Pb3VO4F3 (R3)

The starting structure is that of Sn3PO4F3 (R3), with P replaced by V, and Sn replaced by Pb.

VASP relaxed the atoms and the lattice in PBE+U, with PBE PAW potentials (O, F, V_pv, Pb_d), a 520 eV cutoff, Gaussian smearing of 0.05 eV, U = 3.25 eV on V d and 5×5×5 k-points along the computed cell's own vectors. r2SCAN was run once at that geometry, with no U, from the same starting spins. The spins are collinear and spin–orbit coupling is left out, so no moment has an orbital part. An atom's moment is the part within a sphere round it, so the atoms' moments needn't add up to the cell's.

Computing times, on virtual CPUs of a shared Intel Xeon server
Method | k-points | Work | Runs | Total CPU time
PBE+U (VASP) | 5×5×5 | 1 cell of 11 atoms, relaxed | 9 | 7 h
r2SCAN (VASP) | 5×5×5 | 1 cell of 11 atoms, fixed geometry | 1 | 96 min
A total includes any relaxation, mostly from another method's geometry, and further runs for band edges, spin states, other properties or references, whose cells and meshes can differ.

The PBE+U formation energy is against the pure elements, each relaxed by the same method but with no U on V. It includes the fitted corrections of Wang et al. (2021) that the Materials Project uses: −0.687 eV for each O, −0.462 eV for each F and −1.700 eV for each V. In a test on known compounds, such values lay typically 0.05 eV per atom from measured enthalpies, and over 0.18 in one case of ten. It doesn't show whether the crystal is stable against other compounds.

The crystal is trigonal (R3). Its 11-atom cell in POSCAR format:
Pb3VO4F3
1.0
6.4167 3.7047 1.6117
-6.4167 3.7047 1.6117
0 -7.4094 1.6117
O F V Pb
4 3 1 3
Direct
0.3732 0.3732 0.3732
0.8231 0.8469 0.0601
0.0601 0.8231 0.8469
0.8469 0.0601 0.8231
0.6068 0.5058 0.1599
0.5058 0.1599 0.6068
0.1599 0.6068 0.5058
0.0073 0.0073 0.0073
0.3605 0.3538 0.7016
0.3538 0.7016 0.3605
0.7016 0.3605 0.3538

Spin moments in μB, in the same order of atoms:
PBE+U: 0.00 0.00 0.00 0.00 0.00 0.00 0.00 0.00 0.00 0.00 0.00
r2SCAN: 0.00 0.00 0.00 0.00 0.00 0.00 0.00 0.00 0.00 0.00 0.00

Net spin moment of the 11-atom cell: PBE+U gives 0.00 μB, r2SCAN gives 0.00 μB
Formation energy: PBE+U gives −2.283 eV/atom
Volume: PBE+U gives 20.90 Å³ per atom

In PBE+U the state given has no atom with a moment of 0.1 μB or more, and a gap at the computed k-points. Its spins started with sizes of 3 μB on V. The crystal was first relaxed from a start with parallel spins, and two other patterns of signs were then tried at that geometry. Both ended with much the same moments as the first. An order that wasn't tried may lie lower. The relaxation kept the symmetry of the atoms and their starting spins. Any distortions of under 0.02 Å were then averaged out.